Relaxed structures: Ti2N

One point defect at a time was put into Ti2N: N vacancy; N interstitial; H interstitial. The perfect cell has 24 atoms. Its lattice was held, and the atoms relaxed.

A neutral N interstitial in Ti2N (P42/mnm), 24-atom cell, relaxed in PBE:
{"group": "I-4", "cell": {"a": 7.004, "c": 12.134}, "sites": [["N", "2a", 0, 0, 0], ["N", "8g", 0.2432, 0.7544, 0.4359], ["N", "8g", 0.2475, 0.2484, 0.8135], ["Ti", "8g", 0.0447, 0.7526, 0.3101], ["Ti", "8g", 0.0463, 0.7406, 0.06], ["Ti", "8g", 0.0474, 0.7541, 0.5639], ["Ti", "8g", 0.0486, 0.7453, 0.812]]}
